Crystal record: Fe3CoNi2Zn2N2 (Fmmm)

Fe3CoNi2Zn2N2 was modelled from Fe2NiZnN (P4/mmm) by replacing 25% of the Fe by Co in an ordered pattern.

Method
The geometry is from r2SCAN (our DFT code, 500 eV cutoff) under symmetry constraints. Values from the hybrid HSE06 (our DFT code) and PBEsol (our DFT code) follow a separate relaxation.

Computing times, on virtual CPUs of a shared AMD EPYC server
Method | k-points | One run
r2SCAN (our DFT code) | 8×8×8 | 3.7 min on 1 CPU
PBEsol (our DFT code) | 8×8×8 | 2.2 min on 1 CPU
r2SCAN+rVV10 (our DFT code) | 8×8×8 | 69 s on 2 CPUs
HSE06 (our DFT code) | 8×8×8 | 2.1 min on 16 CPUs
HSE06 (VASP) | 4×4×4 | not given
PBEsol+DMFT (w2dynamics) | 8×8×8 | not given
One run is the wall time to compute the 10-atom cell from scratch, at fixed geometry with those k-points, plus any analysis of its bands, orbitals and charges, which differs between methods. DMFT's k-points and times are for primitive cells, which can have fewer atoms, and one run covers its bands and all the iterations of its loop.

r2SCAN tends to overstate a metal's moments. HSE06 tends to make a metal's bands too wide and its moments too large, so a GGA is often nearer to measurement. Bulk Fe3CoNi2Zn2N2 was computed with parallel spins. At its relaxed geometry under PBEsol, the lower of two antiparallel starts ends about 20 meV per magnetic atom higher, and no other order was tried. That test may not hold for r2SCAN, which finds much larger moments.

Structure
data_Fe3CoNi2Zn2N2
_symmetry_space_group_name_H-M 'Fmmm'
_symmetry_Int_Tables_number 69
_cell_length_a 7.511
_cell_length_b 7.527
_cell_length_c 7.588
_cell_angle_alpha 90
_cell_angle_beta 90
_cell_angle_gamma 90
loop_
_atom_site_label
_atom_site_fract_x
_atom_site_fract_y
_atom_site_fract_z
N1 0 0.2516 0
Co1 0 0 0.5
Fe1 0 0 0
Fe2 0.25 0.25 0
Ni1 0 0.25 0.25
Zn1 0.25 0 0.25

Stability
At 0 K, r2SCAN finds no imaginary vibration at the zone centre, though PBEsol finds it unstable, with imaginary vibration at the zone centre (down to 27i cm⁻¹).

Properties
Property | r2SCAN | HSE06 | PBEsol
Formation energy (eV/atom) | −0.115 | −0.134 | −0.197
Spin moment per atom (μB) | 0.91 | 0.96 | 0.61
Volume per atom (Å³) | 10.72 | 11.19 | 10.25
Bulk modulus (GPa) | n/a | n/a | 186

It has no band gap in r2SCAN, and the states at the Fermi level are mainly Fe d and Ni d. It has none in HSE06 either. Dynamical mean-field theory (PBEsol+DMFT in w2dynamics; U = 8.1 eV and J = 0.88 eV on Co d; U = 7.2 eV and J = 0.82 eV on Fe d; U = 8.9 eV and J = 0.93 eV on Ni d; a static U of 6 eV on N p) describes the paramagnet at 600 K. Such results depend on U and J, and some true Mott insulators stay metals. The paramagnet is a bad metal, in which d electrons of Fe scatter too strongly to form quasiparticles, so it has no mass enhancement. It has unscreened d moments of up to 1.8 μB.